Relaxed structures: Ge7C

One point defect at a time was put into Ge7C: C vacancy; C interstitial. The perfect cell has 32 atoms. Its lattice was held, and the atoms relaxed.

A neutral C vacancy in Ge7C (P-43m), 32-atom cell, relaxed in PBE (GPAW):
{"group": "I-43m", "cell": {"a": 10.968}, "sites": [["C", "6b", 0, 0, 0.5], ["Ge", "8c", 0.1033, 0.1033, 0.1033], ["Ge", "24g", 0.0087, 0.2493, 0.2493], ["Ge", "24g", 0.1093, 0.1093, 0.6148]]}

A neutral C interstitial in Ge7C (P-43m), 32-atom cell, relaxed in PBE (GPAW):
{"group": "I-42m", "cell": {"a": 10.968, "c": 10.968}, "sites": [["C", "2a", 0, 0, 0], ["C", "4c", 0, 0.5, 0], ["C", "4e", 0, 0, 0.4378], ["Ge", "8i", 0.1152, 0.1152, 0.8939], ["Ge", "8i", 0.1183, 0.1183, 0.3574], ["Ge", "8i", 0.2433, 0.2433, 0.4983], ["Ge", "16j", 0.003, 0.2577, 0.7627], ["Ge", "16j", 0.1074, 0.3852, 0.6087]]}
